Tetragonal Mg3NiAu2 from first principles

Mg3NiAu2 was derived from Mg3IrAu2 (P4/mmm) by replacing Ir by Ni.

Method
The geometry is from r2SCAN (VASP, 450 eV cutoff) under symmetry constraints. Single-point runs followed with the hybrid HSE06 (VASP). Values from PBEsol (VASP) and the machine-learned potential PET-OMat-S follow a separate relaxation.

Computing times, on virtual CPUs of a shared Intel Xeon server
Method | k-points | One run
r2SCAN (VASP) | 11×11×4 | not given
PBEsol (VASP) | 11×11×4 | not given
MN15-L (VASP) | 11×11×4 | not given
LAK (VASP) | 11×11×4 | not given
HSE06 (VASP) | 10×10×4 | not given
PET-OMat-S | n/a | under 1 s on 1 CPU
PBEsol+DMFT (w2dynamics) | 14×14×4 | 8 min on 8 CPUs
One run is the wall time to compute the 6-atom cell from scratch, at fixed geometry with those k-points, plus any analysis of its bands, orbitals and charges, which differs between methods. HSE06 (VASP) takes its exact exchange from every second k-point along each axis. DMFT's k-points and times are for primitive cells, which can have fewer atoms, and one run covers its bands and all the iterations of its loop.

r2SCAN: This metal's shear constants change too much with the k-mesh or smearing to give. The properties listed below are for a state with no moment on Ni. HSE06 tends to make a metal's bands too wide and its moments too large, so a GGA is often nearer to measurement. The density of states is a broadened average over interpolated bands, and can be 20% or more from the value at the Fermi level itself.

Structure
The crystal is tetragonal (P4/mmm). Its primitive cell in JSON:
{"lattice_angstrom": [[3.1581, 0.0, 0.0], [0.0, 3.1581, 0.0], [0.0, 0.0, 9.7355]], "species": ["Mg", "Mg", "Mg", "Ni", "Au", "Au"], "fractional": [[0.0, 0.0, 0.0], [0.0, 0.0, 0.3509], [0.0, 0.0, 0.6491], [0.5, 0.5, 0.5], [0.5, 0.5, 0.1791], [0.5, 0.5, 0.8209]]}

Properties
Property | r2SCAN | HSE06 | PBEsol | PET-OMat-S
Formation energy (eV/atom) | −0.440 | n/a | −0.431 | −0.449
Volume per atom (Å³) | 16.18 | n/a | 16.07 | 16.67
Bulk modulus (GPa) | 95 | n/a | 95 | 82
Density of states at E_F (states/eV per atom) | 0.34 | 0.27 | 0.35 | n/a
Highest phonon at Γ (cm⁻¹) | n/a | n/a | 307 | 291

It has no band gap in r2SCAN. It has none in HSE06 either. Dynamical mean-field theory (PBEsol+DMFT in w2dynamics; U = 8.5 eV and J = 0.93 eV on Ni d) describes the paramagnet at 600 K. Such results depend on U and J. The paramagnet is a Fermi liquid. It has a mass enhancement of 1.1 and no large unscreened d moment.

Stability
At 0 K, PBEsol finds no imaginary vibration at the zone centre.